Relaxed structures: HfThSi2O8

Films of HfThSi2O8 with (100) faces were cut to different thicknesses. Each has the bulk's composition, and bare surfaces. The in-plane lattice was held at the bulk's, and all atoms relaxed.

HfThSi2O8 (I-4m2), relaxed in r2SCAN+rVV10:
{"group": "I-4m2", "cell": {"a": 6.869, "c": 6.122}, "sites": [["Hf", "2b", 0, 0, 0.5], ["O", "8i", 0, 0.1718, 0.182], ["O", "8i", 0, 0.3101, 0.5869], ["Si", "2a", 0, 0, 0], ["Si", "2d", 0, 0.5, 0.75], ["Th", "2c", 0, 0.5, 0.25]]}

The (100) surface of HfThSi2O8 (I-4m2), 3.4 Å film, relaxed in r2SCAN:
12
Lattice="6.8877 0 0 0 6.1247 0 0 0 15.6113" pbc="T T F"
O 0 3.598 6.555
O 3.444 4.183 6.597
Th 0 1.764 7.806
O 2.263 1.922 7.806
O 4.625 1.922 7.806
Si 3.444 3.036 7.806
Si 0 4.637 7.806
O 1.283 5.684 7.806
Hf 3.444 5.723 7.806
O 5.605 5.684 7.806
O 3.444 4.183 9.015
O 0 3.598 9.056

The (100) surface of HfThSi2O8 (I-4m2), 3.4 Å film, relaxed in PBEsol:
12
Lattice="6.8773 0 0 0 6.113 0 0 0 15.6113" pbc="T T F"
O 0 3.572 6.55
O 3.439 4.193 6.59
Th 0 1.752 7.806
O 2.257 1.91 7.806
O 4.62 1.91 7.806
Si 3.439 3.04 7.806
Si 0 4.619 7.806
O 1.282 5.68 7.806
Hf 3.439 5.729 7.806
O 5.596 5.68 7.806
O 3.439 4.193 9.021
O 0 3.572 9.061

The (100) surface of HfThSi2O8 (I-4m2), 3.4 Å film, relaxed in r2SCAN+rVV10:
12
Lattice="6.8699 0 0 0 6.1193 0 0 0 15.6113" pbc="T T F"
O 0 3.593 6.555
O 3.435 4.183 6.597
Th 0 1.758 7.806
O 2.258 1.918 7.806
O 4.612 1.918 7.806
Si 3.435 3.038 7.806
Si 0 4.629 7.806
O 1.28 5.678 7.806
Hf 3.435 5.725 7.806
O 5.59 5.678 7.806
O 3.435 4.183 9.015
O 0 3.593 9.057

The (100) surface of HfThSi2O8 (I-4m2), 6.9 Å film, relaxed in r2SCAN:
24
Lattice="6.8877 0 0 0 6.1247 0 0 0 19.05" pbc="T T F"
O 3.444 4.375 6.564
O 0 3.533 6.734
O 2.277 1.91 7.502
O 4.611 1.91 7.502
Si 3.444 3.088 7.56
Hf 3.444 6.017 7.825
Th 0 1.591 7.85
Si 0 4.604 7.912
O 1.284 5.632 7.889
O 5.603 5.632 7.889
O 3.444 4.055 8.933
O 0 3.588 9.245
O 3.444 0.526 9.805
O 0 0.993 10.117
Si 3.444 1.541 11.138
O 2.16 2.569 11.161
O 4.728 2.569 11.161
Hf 0 2.954 11.225
Th 3.444 4.654 11.2
Si 0 0.026 11.49
O 1.167 4.972 11.548
O 5.72 4.972 11.548
O 3.444 0.471 12.316
O 0 1.313 12.486

The (100) surface of HfThSi2O8 (I-4m2), 6.9 Å film, relaxed in PBEsol:
24
Lattice="6.8773 0 0 0 6.113 0 0 0 19.05" pbc="T T F"
O 3.439 4.381 6.558
O 0 3.506 6.734
O 2.27 1.893 7.498
O 4.607 1.893 7.498
Si 3.439 3.085 7.553
Hf 3.439 6.021 7.82
Th 0 1.586 7.872
Si 0 4.592 7.908
O 1.285 5.631 7.885
O 5.592 5.631 7.885
O 3.439 4.054 8.934
O 0 3.574 9.249
O 3.439 0.517 9.801
O 0 0.997 10.116
Si 3.439 1.536 11.142
O 2.154 2.574 11.165
O 4.724 2.574 11.165
Hf 0 2.965 11.23
Th 3.439 4.642 11.177
Si 0 0.029 11.497
O 1.168 4.95 11.552
O 5.709 4.95 11.552
O 3.439 0.449 12.316
O 0 1.324 12.492

The (100) surface of HfThSi2O8 (I-4m2), 6.9 Å film, relaxed in r2SCAN+rVV10:
24
Lattice="6.8699 0 0 0 6.1193 0 0 0 19.05" pbc="T T F"
O 3.435 4.373 6.561
O 0 3.53 6.742
O 2.27 1.906 7.5
O 4.6 1.906 7.5
Si 3.435 3.086 7.556
Hf 3.435 6.016 7.822
Th 0 1.59 7.862
Si 0 4.599 7.92
O 1.284 5.627 7.899
O 5.586 5.627 7.899
O 3.435 4.048 8.93
O 0 3.586 9.252
O 3.435 0.526 9.798
O 0 0.989 10.12
Si 3.435 1.54 11.13
O 2.151 2.567 11.151
O 4.719 2.567 11.151
Hf 0 2.956 11.228
Th 3.435 4.649 11.188
Si 0 0.027 11.494
O 1.165 4.966 11.55
O 5.705 4.966 11.55
O 3.435 0.471 12.308
O 0 1.314 12.489

The (100) surface of HfThSi2O8 (I-4m2), 10.3 Å film, relaxed in r2SCAN:
36
Lattice="6.8877 0 0 0 6.1247 0 0 0 22.4887" pbc="T T F"
O 3.444 4.395 6.605
O 0 3.593 6.702
O 2.281 1.912 7.525
O 4.607 1.912 7.525
Si 3.444 3.087 7.578
Th 0 1.634 7.782
Si 0 4.634 7.913
O 1.288 5.658 7.911
O 5.599 5.658 7.911
Hf 3.444 6.004 7.904
O 3.444 4.017 8.96
O 0 3.597 9.209
O 3.444 0.471 9.941
O 0 1.127 10.049
Si 0 0.009 11.244
Si 3.444 1.474 11.244
O 2.144 2.471 11.244
O 4.744 2.471 11.244
Hf 0 3.04 11.244
Th 3.444 4.502 11.244
O 1.2 5.034 11.244
O 5.688 5.034 11.244
O 0 1.127 12.44
O 3.444 0.471 12.547
O 0 3.597 13.279
O 3.444 4.017 13.529
Si 0 4.634 14.576
O 1.288 5.658 14.578
O 5.599 5.658 14.578
Hf 3.444 6.004 14.585
Th 0 1.634 14.706
Si 3.444 3.087 14.911
O 2.281 1.912 14.963
O 4.607 1.912 14.963
O 0 3.593 15.786
O 3.444 4.395 15.884

The (100) surface of HfThSi2O8 (I-4m2), 10.3 Å film, relaxed in PBEsol:
36
Lattice="6.8773 0 0 0 6.113 0 0 0 22.4887" pbc="T T F"
O 3.439 4.4 6.608
O 0 3.568 6.699
O 2.275 1.897 7.533
O 4.602 1.897 7.533
Si 3.439 3.087 7.584
Th 0 1.629 7.797
Si 0 4.623 7.908
O 1.288 5.658 7.907
O 5.589 5.658 7.907
Hf 3.439 6.007 7.908
O 3.439 4.02 8.973
O 0 3.582 9.212
O 3.439 0.459 9.941
O 0 1.131 10.047
Si 0 0.006 11.244
Si 3.439 1.472 11.244
O 2.135 2.474 11.244
O 4.742 2.474 11.244
Hf 0 3.037 11.244
Th 3.439 4.493 11.244
O 1.202 5.01 11.244
O 5.675 5.01 11.244
O 0 1.131 12.442
O 3.439 0.459 12.547
O 0 3.582 13.277
O 3.439 4.02 13.516
Si 0 4.623 14.58
O 1.288 5.658 14.582
O 5.589 5.658 14.582
Hf 3.439 6.007 14.58
Th 0 1.629 14.692
Si 3.439 3.087 14.904
O 2.275 1.897 14.956
O 4.602 1.897 14.956
O 0 3.568 15.79
O 3.439 4.4 15.88

The (100) surface of HfThSi2O8 (I-4m2), 10.3 Å film, relaxed in r2SCAN+rVV10:
36
Lattice="6.8699 0 0 0 6.1193 0 0 0 22.4887" pbc="T T F"
O 3.435 4.393 6.612
O 0 3.593 6.71
O 2.275 1.908 7.534
O 4.595 1.908 7.534
Si 3.435 3.087 7.585
Th 0 1.632 7.79
Si 0 4.63 7.923
O 1.288 5.653 7.926
O 5.582 5.653 7.926
Hf 3.435 6.004 7.912
O 3.435 4.011 8.968
O 0 3.591 9.216
O 3.435 0.472 9.942
O 0 1.125 10.049
Si 0 0.009 11.244
Si 3.435 1.473 11.244
O 2.134 2.468 11.244
O 4.736 2.468 11.244
Hf 0 3.035 11.244
Th 3.435 4.498 11.244
O 1.198 5.029 11.244
O 5.672 5.029 11.244
O 0 1.125 12.439
O 3.435 0.472 12.547
O 0 3.591 13.272
O 3.435 4.011 13.521
Si 0 4.63 14.566
O 1.288 5.653 14.562
O 5.582 5.653 14.562
Hf 3.435 6.004 14.577
Th 0 1.632 14.699
Si 3.435 3.087 14.904
O 2.275 1.908 14.955
O 4.595 1.908 14.955
O 0 3.593 15.779
O 3.435 4.393 15.876
